Relaxed structures: SnSi4Ge5

One point defect at a time was put into SnSi4Ge5: Sn-on-Si antisite (site 1 of 4); Sn-on-Ge antisite (site 1 of 5); Si-on-Ge antisite (site 2 of 5). The perfect cell has 30 atoms. Its lattice was held, and the atoms relaxed.

SnSi4Ge5 (Imm2), relaxed in PBEsol (GPAW):
{"group": "Imm2", "cell": {"a": 4.002, "b": 4.014, "c": 28.307}, "sites": [["Ge", "2a", 0, 0, 0.0024], ["Ge", "2a", 0, 0, 0.4019], ["Ge", "2a", 0, 0, 0.8062], ["Ge", "2b", 0, 0.5, 0.4521], ["Ge", "2b", 0, 0.5, 0.645], ["Si", "2a", 0, 0, 0.1931], ["Si", "2a", 0, 0, 0.5966], ["Si", "2b", 0, 0.5, 0.0506], ["Si", "2b", 0, 0.5, 0.8537], ["Sn", "2b", 0, 0.5, 0.2484]]}

A neutral Sn-on-Si antisite (site 1 of 4) in SnSi4Ge5 (Imm2), 30-atom cell, relaxed in PBEsol (GPAW):
30
Lattice="4.0018 4.0145 0 8.0037 -4.0145 0 2.0009 2.0072 -14.1534" pbc="T T T"
Ge 9.99 -2.019 -14.061
Ge 6.017 2.019 -14.061
Ge 10.005 2.007 -14.034
Si 5.997 0.01 -12.702
Si 10.01 -0.01 -12.702
Si 6.003 4.014 -12.708
Si 8.004 0 -11.417
Si 4.012 4.006 -11.421
Si 7.994 4.023 -11.421
Ge 4.002 2.007 -10.066
Ge 7.993 2.016 -10.066
Ge 12.016 1.999 -10.066
Si 10.019 -1.987 -8.71
Si 5.989 1.987 -8.71
Si 10.005 2.007 -8.734
Sn 6.037 -0.027 -7.151
Sn 9.97 0.027 -7.151
Sn 6.003 4.014 -7.196
Ge 3.999 -0.147 -5.593
Ge 12.008 0.147 -5.593
Ge 8.004 0 -5.467
Sn 4.002 2.007 -4.165
Si 7.98 -1.983 -4.132
Si 8.027 1.983 -4.132
Ge 6.003 -2.007 -2.773
Ge 9.886 -2.009 -2.682
Ge 6.121 2.009 -2.682
Ge 2.001 0 -1.292
Ge 6.027 -0.019 -1.32
Ge 9.98 0.019 -1.32

A neutral Sn-on-Ge antisite (site 1 of 5) in SnSi4Ge5 (Imm2), 30-atom cell, relaxed in PBEsol (GPAW):
30
Lattice="4.0018 4.0145 0 8.0037 -4.0145 0 2.0009 2.0072 -14.1534" pbc="T T T"
Sn 2.001 2.007 -14.089
Ge 6.017 1.985 -14.084
Ge 9.99 2.03 -14.084
Si 6.003 0 -12.719
Si 10.007 0.099 -12.645
Si 6 3.915 -12.645
Si 7.992 0.022 -11.391
Si 4.002 4.014 -11.367
Si 8.016 3.992 -11.391
Ge 3.989 1.994 -10.033
Ge 8.004 2.007 -10.009
Ge 12.018 2.02 -10.033
Si 2.001 2.007 -8.675
Si 5.992 2.011 -8.674
Si 10.015 2.003 -8.674
Sn 6.003 0 -7.119
Sn 10.013 -0.006 -7.121
Sn 5.994 4.021 -7.121
Ge 3.995 0.007 -5.498
Ge 8.011 -0.007 -5.498
Ge 4.002 4.014 -5.495
Si 7.992 -2.017 -4.161
Si 4.013 2.017 -4.161
Si 8.004 2.007 -4.177
Ge 5.984 -1.988 -2.805
Ge 2.001 2.007 -2.833
Ge 6.021 1.988 -2.805
Ge 2.096 0.001 -1.437
Ge 9.91 -0.001 -1.437
Ge 6.003 0 -1.35

A neutral Si-on-Ge antisite (site 2 of 5) in SnSi4Ge5 (Imm2), 30-atom cell, relaxed in PBEsol (GPAW):
30
Lattice="4.0018 4.0145 0 8.0037 -4.0145 0 2.0009 2.0072 -14.1534" pbc="T T T"
Ge 2.031 2.007 -14.108
Ge 5.973 2.007 -14.108
Ge 10.005 2.007 -14.084
Si 5.998 0.005 -12.729
Si 10.01 -0.005 -12.729
Si 6.003 4.014 -12.737
Si 8.004 0 -11.43
Si 4.005 4.017 -11.425
Si 8 4.012 -11.425
Ge 4.002 2.007 -10.053
Ge 8.005 2.005 -10.054
Ge 12.004 2.009 -10.054
Si 10.002 -2.005 -8.687
Si 6.005 2.005 -8.687
Si 10.005 2.007 -8.688
Sn 6.006 -0.002 -7.118
Sn 10.002 0.002 -7.118
Sn 6.003 4.014 -7.117
Ge 4.005 0.005 -5.48
Ge 8.004 0 -5.474
Ge 3.998 4.01 -5.48
Si 8.009 -2.014 -4.134
Si 4.002 2.007 -4.125
Si 7.999 2.014 -4.134
Ge 6.003 -2.007 -2.779
Ge 2.001 1.976 -2.753
Ge 6.003 2.039 -2.753
Si 2.001 0 -1.355
Ge 5.998 0.005 -1.357
Ge 10.01 -0.005 -1.357
